Trigonal BaMnS2O8 from first principles

The starting structure is a calculated one from the Alexandria database (agm004877757).

Method
VASP relaxed the cell in r2SCAN, with PBE PAW potentials (O, S, Mn_pv, Ba_sv_GW), a 520 eV cutoff, Gaussian smearing of 0.1 eV. That geometry also served for the hybrid HSE06 (VASP). A copy was also relaxed with PBEsol (VASP).

Computing times, on virtual CPUs of a shared Intel Xeon server
Method | k-points | One run
r2SCAN (VASP) | 8×8×8 | not given
r2SCAN (GPAW) | 8×8×8 | 66 min on 8 CPUs
PBEsol (VASP) | 8×8×8 | not given
MS-PBEl (VASP) | 8×8×8 | not given
M06-SX (VASP) | 4×4×4 | not given
HSE06 (VASP) | 4×4×4 | not given
HSE06+BSE (VASP) | 5×5×5 | not given
PBEsol+DMFT (w2dynamics) | 8×8×8 | not given
One run is the wall time to compute the 12-atom cell from scratch, at fixed geometry with those k-points, plus any analysis of its bands, orbitals and charges, which differs between methods. The time of a method with +BSE in its name includes its semilocal bands and screening, but not the run whose gap it borrows. DMFT's k-points and times are for primitive cells, which can have fewer atoms, and one run covers its bands and all the iterations of its loop.

The formation energy's elemental references include antiferromagnetic fcc Mn and the S8 molecule. The spins were started parallel, and another order may lie lower.

Properties
Property | Method and value
Band gap (eV) | r2SCAN gives 4.13, HSE06 gives 6.31, PBEsol gives 2.61
Formation energy (eV/atom) | r2SCAN gives −2.132, PBEsol gives −1.938
Spin moment per atom (μB) | r2SCAN gives 0.42, HSE06 gives 0.42, PBEsol gives 0.42
Volume per atom (Å³) | r2SCAN gives 13.03, PBEsol gives 12.85

In r2SCAN the valence edge is mainly Mn d; the conduction edge is mainly Mn d. Dynamical mean-field theory (PBEsol+DMFT in w2dynamics; U = 6.8 eV and J = 0.76 eV on Mn d; a static U of 8 eV on O p and 3 eV on S p) describes the paramagnet at 600 K. Such results depend on U and J, and a gap is typically 0.6 eV off. The paramagnet is an insulator, whose states are 71% Mn d just below the gap and 61% just above. It has a gap of about 6.4 eV and unscreened d moments of up to 4.9 μB. Excitons were added by the Bethe-Salpeter equation (HSE06+BSE, in VASP), on r2SCAN bands moved rigidly to the gap of HSE06. In tests, such excitons' binding energies lay 10 to 90% above those of published calculations. The ions are held still. In a polar crystal their screening weakens the real binding, at times severalfold if it is well under 1 eV. In a magnet the binding energy is rough, and excitons that flip a spin are left out. The equation's k-mesh and limited bands can put its refractive index 5% off, or 10% near the absorption edge. HSE06's gap is often 1 to 3 eV too narrow in a wide-gap crystal, and about 1 eV in a thin film, which puts the excitons too low by as much, and an index up to 15% too high. In HSE06+BSE, the lowest direct exciton's binding energy is 1.39 eV and the mean refractive index at 589 nm is 1.66. The binding energy counts from the smallest direct gap, and that exciton is dark or weak.

Stability
At 0 K, the machine-learned potential MACE-MPA-0 finds no imaginary vibration in a supercell of 48 atoms.

Structure
The crystal is trigonal (R-3). Its primitive cell in POSCAR format:
BaMnS2O8
1.0
4.9488 0 0
-2.4744 -4.2858 0
0 2.8572 -7.3747
O S Mn Ba
8 2 1 1
Direct
0.3129 0.6258 0.9387
0.6871 0.3742 0.0613
0.5038 0.4404 0.6759
0.4962 0.5596 0.3241
0.2356 0.7394 0.6759
0.7644 0.2606 0.3241
0.9365 0.1721 0.6759
0.0635 0.8279 0.3241
0.2459 0.4917 0.7376
0.7541 0.5083 0.2624
0.5 0 0.5
0 0 0